Crystal record: Ba4Ga4Al3Si (I-42m)

This crystal was derived from BaGaAl (P4/nmm) by replacing 25% of the Al by Si in an ordered pattern.

How was it computed?
The geometry is from r2SCAN (our DFT code, 500 eV cutoff) under symmetry constraints. Single-point runs followed with PBEsol+D3(BJ) (GPAW). Values from PBEsol (our DFT code) and the machine-learned potential MACE-MPA-0 follow a separate relaxation.

Computing times, on virtual CPUs of a shared Intel Xeon server
Method | k-points | One run
r2SCAN (our DFT code) | 5×5×5 | 2.3 min on 1 CPU
PBEsol (our DFT code) | 5×5×5 | 68 s on 1 CPU
PBEsol+D3(BJ) (GPAW) | 5×5×5 | not given
MS0 (VASP) | 5×5×5 | not given
MACE-MPA-0 | n/a | under 1 s on 1 CPU
One run is the wall time to compute the 12-atom cell from scratch, at fixed geometry with those k-points, plus any analysis of its bands, orbitals and charges, which differs between methods.

The density of states is a broadened average over interpolated bands, and can be 20% or more from the value at the Fermi level itself.

Where are the atoms?
The crystal is tetragonal, I-42m (No. 121), with a = 6.368 Å, c = 16.518 Å. Its sites are Si 2a (0, 0, 0); Al 2b (0, 0, 1/2), 4c (0, 1/2, 0); Ga 8i (0.249, 0.249, 0.0914); Ba 8i (0.251, 0.251, 0.3419).

What does the calculation predict?
Formation energy (eV/atom): r2SCAN gives −0.411, PBEsol gives −0.392, MACE-MPA-0 gives −0.351
Volume per atom (Å³): r2SCAN gives 27.91, PBEsol gives 26.64, MACE-MPA-0 gives 28.21
Bulk modulus (GPa): PBEsol gives 28, MACE-MPA-0 gives 28
Density of states within 0.4 eV of E_F (states/eV per atom): r2SCAN gives 0.38, PBEsol gives 0.47, PBEsol+D3(BJ) gives 0.49
Shear modulus (GPa): PBEsol gives 20, MACE-MPA-0 gives 17
Debye temperature from elasticity (K): PBEsol gives 223, MACE-MPA-0 gives 210

It has no band gap in r2SCAN. With 7×7×7 k-points in place of 5×5×5, r2SCAN gives a density of states within 0.4 eV of E_F of 0.34 states/eV per atom.

What is known of its stability?
At 0 K, r2SCAN finds no imaginary vibration at the zone centre.